Relaxed structures: FeS2

Biaxial strain was applied to FeS2 in the (001) plane. Positive strain is tensile. The atoms and the rest of the lattice relaxed, so that the only stress is the imposed one.

FeS2 (Pnnm), -1.5% biaxial strain in the (001) plane, relaxed in PBE (VASP):
{"group": "Pnnm", "cell": {"a": 4.369, "b": 5.33, "c": 3.417}, "sites": [["Fe", "2a", 0, 0, 0], ["S", "4g", 0.2062, 0.3761, 0]]}

FeS2 (Pnnm), -1.5% biaxial strain in the (001) plane, relaxed in LDA (GPAW):
{"group": "Pnnm", "cell": {"a": 4.273, "b": 5.219, "c": 3.35}, "sites": [["Fe", "2a", 0, 0, 0], ["S", "4g", 0.2088, 0.3745, 0]]}

FeS2 (Pnnm), -1.5% biaxial strain in the (001) plane, relaxed in r2SCAN (GPAW):
{"group": "Pnnm", "cell": {"a": 4.372, "b": 5.325, "c": 3.407}, "sites": [["Fe", "2a", 0, 0, 0], ["S", "4g", 0.2025, 0.3777, 0]]}

FeS2 (Pnnm), +1.5% biaxial strain in the (001) plane, relaxed in PBE (VASP):
{"group": "Pnnm", "cell": {"a": 4.502, "b": 5.492, "c": 3.366}, "sites": [["Fe", "2a", 0, 0, 0], ["S", "4g", 0.2046, 0.3756, 0]]}

FeS2 (Pnnm), +1.5% biaxial strain in the (001) plane, relaxed in LDA (GPAW):
{"group": "Pnnm", "cell": {"a": 4.403, "b": 5.378, "c": 3.295}, "sites": [["Fe", "2a", 0, 0, 0], ["S", "4g", 0.2069, 0.3736, 0]]}

FeS2 (Pnnm), +3% biaxial strain in the (001) plane, relaxed in PBE (VASP):
{"group": "Pnnm", "cell": {"a": 4.568, "b": 5.573, "c": 3.343}, "sites": [["Fe", "2a", 0, 0, 0], ["S", "4g", 0.2045, 0.3755, 0]]}

FeS2 (Pnnm), +3% biaxial strain in the (001) plane, relaxed in LDA (GPAW):
{"group": "Pnnm", "cell": {"a": 4.468, "b": 5.457, "c": 3.271}, "sites": [["Fe", "2a", 0, 0, 0], ["S", "4g", 0.2065, 0.3733, 0]]}

FeS2 (Pnnm), +3% biaxial strain in the (001) plane, relaxed in r2SCAN (GPAW):
{"group": "Pnnm", "cell": {"a": 4.572, "b": 5.568, "c": 3.34}, "sites": [["Fe", "2a", 0, 0, 0], ["S", "4g", 0.1995, 0.3781, 0]]}

FeS2 (Pnnm), +3% biaxial strain in the (001) plane, other dimensions held, relaxed in PBE (VASP):
{"group": "Pnnm", "cell": {"a": 4.568, "b": 5.573, "c": 3.391}, "sites": [["Fe", "2a", 0, 0, 0], ["S", "4g", 0.2057, 0.3755, 0]]}

FeS2 (Pnnm), +3% biaxial strain in the (001) plane, other dimensions held, relaxed in LDA (GPAW):
{"group": "Pnnm", "cell": {"a": 4.468, "b": 5.457, "c": 3.322}, "sites": [["Fe", "2a", 0, 0, 0], ["S", "4g", 0.2083, 0.3733, 0]]}

FeS2 (Pnnm), +3% biaxial strain in the (001) plane, other dimensions held, relaxed in r2SCAN (GPAW):
{"group": "Pnnm", "cell": {"a": 4.572, "b": 5.568, "c": 3.382}, "sites": [["Fe", "2a", 0, 0, 0], ["S", "4g", 0.2002, 0.3783, 0]]}
